LuScGa2O6 (P-3)

This crystal was derived from YGaO3 (P63cm) by replacing 50% of the Y by Sc in an ordered pattern, then replacing Y by Lu.

r2SCAN: meta-GGA DFT (VASP), gave the structure
HSE06: hybrid DFT (VASP), at the r2SCAN geometry
PBEsol: plane-wave DFT (VASP), relaxed for itself

Computing times, on virtual CPUs of a shared Intel Xeon server
Method | k-points | One run
r2SCAN (VASP) | 5×5×2 | 4.8 min on 16 CPUs
PBEsol (VASP) | 5×5×2 | 2.1 min on 16 CPUs
mBEEF (VASP) | 5×5×2 | 7.1 min on 8 CPUs
HSE06 (VASP) | 3×3×1 | 21 min on 16 CPUs
DD-RSH-CAM (VASP) | 3×3×1 | 24 min on 16 CPUs
One run is the wall time to compute the 30-atom cell from scratch, at fixed geometry with those k-points, plus any analysis of its bands, orbitals and charges, which differs between methods. One run of DD-RSH-CAM (VASP) leaves out the run for its permittivity.

data_LuScGa2O6
_symmetry_space_group_name_H-M 'P-3'
_symmetry_Int_Tables_number 147
_cell_length_a 5.833
_cell_length_b 5.833
_cell_length_c 11.633
_cell_angle_alpha 90
_cell_angle_beta 90
_cell_angle_gamma 120
loop_
_atom_site_label
_atom_site_fract_x
_atom_site_fract_y
_atom_site_fract_z
O1 0.3333 0.6667 0.2739
O2 0.6667 0.3333 0.228
O3 0 0 0.2338
O4 0.027 0.3611 0.0837
O5 0.3345 0.0306 0.4118
Ga1 0.3327 0.0005 0.2471
Sc1 0.6667 0.3333 0.02
Lu1 0.3333 0.6667 0.4781
Sc2 0 0 0.5
Lu2 0 0 0

Property | r2SCAN | HSE06 | PBEsol
Band gap (eV) | 3.31 | 4.53 | 2.70
Formation energy (eV/atom) | −3.013 | n/a | −2.820
Volume per atom (Å³) | 11.43 | n/a | 11.33
Harmonic-mean electron mass (m_e) | 0.391 | n/a | 0.377
Harmonic-mean hole mass (m_e) | 1.58 | n/a | 1.55

In r2SCAN the gap is direct; the valence edge is mainly O p; the conduction edge is mainly Ga s and O s. The hybrid DD-RSH-CAM in the program VASP disagrees on the band gap, giving 5.82 eV.

At 0 K, the machine-learned potential MACE-MPA-0 finds it unstable, with imaginary vibration at the zone centre (down to 62i cm⁻¹).